Crystal record: Ca4O2TeSe (Amm2)

This crystal was derived from Sr2OTe (Cmcm) by replacing 50% of the Te by Se in an ordered pattern, then replacing Sr by Ca.

Method
The geometry is from r2SCAN (VASP, 520 eV cutoff) under symmetry constraints. Single-point runs followed with the hybrid HSE06 (VASP). Values from PBEsol (VASP) follow a separate relaxation.

Computing times, on virtual CPUs of a shared AMD EPYC server
Method | k-points | One run
r2SCAN (VASP) | 7×7×4 | 4.6 min on 4 CPUs
PBEsol (VASP) | 7×7×4 | 3.3 min on 2 CPUs
HSE06 (VASP) | 4×4×2 | 5.7 min on 16 CPUs
One run is the wall time to compute the 8-atom cell from scratch, at fixed geometry with those k-points, plus any analysis of its bands, orbitals and charges, which differs between methods.

Spin-orbit coupling is left out of the properties listed below, though the crystal holds Te. Optical values are for the mean permittivity over polarisations, from direct transitions, broadened by 0.1 eV or more, and lack excitons, local fields and phonons. They have a k-mesh of their own (10×10×6), which can leave them a few per cent off. For HSE06 they come from the transitions of r2SCAN, all moved by the difference between the direct gaps, which can jump by a few tenths of an eV where that gap changes its k-point or its bands. The onset of absorption is not the band gap. In tests on known crystals, it was typically 23% too low in PBEsol and 8% too low in r2SCAN, but 9% too high with the hybrid HSE06. In tests on transparent crystals, the index at 589 nm was typically 11% too high in PBEsol and 6% too high in r2SCAN, and 3 or 4% off with the hybrid HSE06.

Structure
data_Ca4O2TeSe
_symmetry_space_group_name_H-M 'Amm2'
_symmetry_Int_Tables_number 38
_cell_length_a 6.698
_cell_length_b 3.983
_cell_length_c 13.659
_cell_angle_alpha 90
_cell_angle_beta 90
_cell_angle_gamma 90
loop_
_atom_site_label
_atom_site_fract_x
_atom_site_fract_y
_atom_site_fract_z
O1 0.5 0 0.8905
O2 0 0 0.1087
Ca1 0.2575 0 0.0041
Ca2 0.5 0 0.3078
Ca3 0 0 0.6867
Se1 0.5 0 0.6275
Te1 0 0 0.3706

Properties
Band gap (eV): r2SCAN gives 2.01, HSE06 gives 2.38, PBEsol gives 1.41
Formation energy (eV/atom): r2SCAN gives −2.542, PBEsol gives −2.334
Volume per atom (Å³): r2SCAN gives 22.78, PBEsol gives 22.10
Onset of strong absorption (10 per μm), in eV: r2SCAN gives 3.42, HSE06 gives 3.73, PBEsol gives 3.17
Reflectance at 589 nm (%): r2SCAN gives 16.3, HSE06 gives 15.0, PBEsol gives 20.0
Refractive index at 589 nm: r2SCAN gives 2.35, HSE06 gives 2.27, PBEsol gives 2.62

In r2SCAN the gap is direct; the valence edge is mainly Te p.

Stability
At 0 K, the machine-learned potential MACE-MPA-0 finds a vibration that is very soft or unstable.